Relaxed structures: As2Te3

In As2Te3, every As atom was replaced by P or Bi. Each began in the structure of As2Te3, and the atoms and the lattice relaxed within its symmetry.

P2Te3 (C2/m), relaxed in r2SCAN+D3(BJ) (VASP):
{"group": "C2/m", "cell": {"a": 6.739, "b": 3.892, "c": 9.86, "beta": 90.02}, "sites": [["P", "4i", 0.1667, 0.5, 0.1785], ["Te", "2a", 0, 0, 0], ["Te", "4i", 0.1666, 0.5, 0.6646]]}

P2Te3 (started in C2/m), relaxed in rev-vdW-DF2 (VASP) (doubtful: it relaxed to a cell whose proportions differ from the given one's by over 8%):
{"group": "P-3m1", "cell": {"a": 3.919, "c": 9.793}, "sites": [["P", "2d", "1/3", "2/3", 0.1813], ["Te", "1a", 0, 0, 0], ["Te", "2d", "1/3", "2/3", 0.6585]]}

P2Te3 (started in C2/m), relaxed in PBEsol+D3(BJ) (GPAW):
{"group": "P-3m1", "cell": {"a": 3.797, "c": 9.353}, "sites": [["P", "2d", "1/3", "2/3", 0.1841], ["Te", "1a", 0, 0, 0], ["Te", "2d", "1/3", "2/3", 0.648]]}

P2Te3 (started in C2/m), relaxed in vdW-DF2 (VASP):
{"group": "P-3m1", "cell": {"a": 4.119, "c": 10.456}, "sites": [["P", "2d", "1/3", "2/3", 0.8182], ["Te", "1a", 0, 0, 0], ["Te", "2d", "1/3", "2/3", 0.3327]]}

P2Te3 (started in C2/m), relaxed in LDA (SIESTA):
{"group": "P-3m1", "cell": {"a": 3.893, "c": 9.609}, "sites": [["P", "2d", "1/3", "2/3", 0.818], ["Te", "1a", 0, 0, 0], ["Te", "2d", "1/3", "2/3", 0.3455]]}

Bi2Te3 (C2/m), relaxed in r2SCAN+D3(BJ) (VASP):
{"group": "C2/m", "cell": {"a": 7.574, "b": 4.374, "c": 10.759, "beta": 90.01}, "sites": [["Bi", "4i", 0.1666, 0.5, 0.8098], ["Te", "2a", 0, 0, 0], ["Te", "4i", 0.1668, 0.5, 0.3504]]}

Bi2Te3 (started in C2/m), relaxed in rev-vdW-DF2 (VASP) (doubtful: it relaxed to a cell whose proportions differ from the given one's by over 8%):
{"group": "P-3m1", "cell": {"a": 4.391, "c": 10.694}, "sites": [["Bi", "2d", "1/3", "2/3", 0.1918], ["Te", "1a", 0, 0, 0], ["Te", "2d", "1/3", "2/3", 0.6446]]}

Bi2Te3 (started in C2/m), relaxed in PBEsol+D3(BJ) (GPAW):
{"group": "P-3m1", "cell": {"a": 4.26, "c": 10.28}, "sites": [["Bi", "2d", "1/3", "2/3", 0.8044], ["Te", "1a", 0, 0, 0], ["Te", "2d", "1/3", "2/3", 0.3668]]}

Bi2Te3 (started in C2/m), relaxed in vdW-DF2 (VASP):
{"group": "P-3m1", "cell": {"a": 4.592, "c": 11.186}, "sites": [["Bi", "2d", "1/3", "2/3", 0.1911], ["Te", "1a", 0, 0, 0], ["Te", "2d", "1/3", "2/3", 0.6519]]}

P2Te3 (P-3m1), held on the lattice of As2Te3, relaxed in r2SCAN+D3(BJ) (VASP):
{"group": "P-3m1", "cell": {"a": 4.024, "c": 10.155}, "sites": [["P", "2d", "1/3", "2/3", 0.8284], ["Te", "1a", 0, 0, 0], ["Te", "2d", "1/3", "2/3", 0.3206]]}

P2Te3 (started in P-3m1), held on the lattice of As2Te3, relaxed in rev-vdW-DF2 (VASP) (doubtful: it relaxed to a cell whose proportions differ from the given one's by over 8%):
{"group": "C2/m", "cell": {"a": 7.022, "b": 4.055, "c": 10.101, "beta": 90.01}, "sites": [["P", "4i", 0.1666, 0.5, 0.8259], ["Te", "2a", 0, 0, 0], ["Te", "4i", 0.1668, 0.5, 0.3256]]}

P2Te3 (P-3m1), held on the lattice of As2Te3, relaxed in PBEsol+D3(BJ) (GPAW):
{"group": "P-3m1", "cell": {"a": 3.924, "c": 9.655}, "sites": [["P", "2d", "1/3", "2/3", 0.8218], ["Te", "1a", 0, 0, 0], ["Te", "2d", "1/3", "2/3", 0.3371]]}

P2Te3 (P-3m1), held on the lattice of As2Te3, relaxed in vdW-DF2 (VASP):
{"group": "P-3m1", "cell": {"a": 4.258, "c": 10.684}, "sites": [["P", "2d", "1/3", "2/3", 0.823], ["Te", "1a", 0, 0, 0], ["Te", "2d", "1/3", "2/3", 0.3212]]}
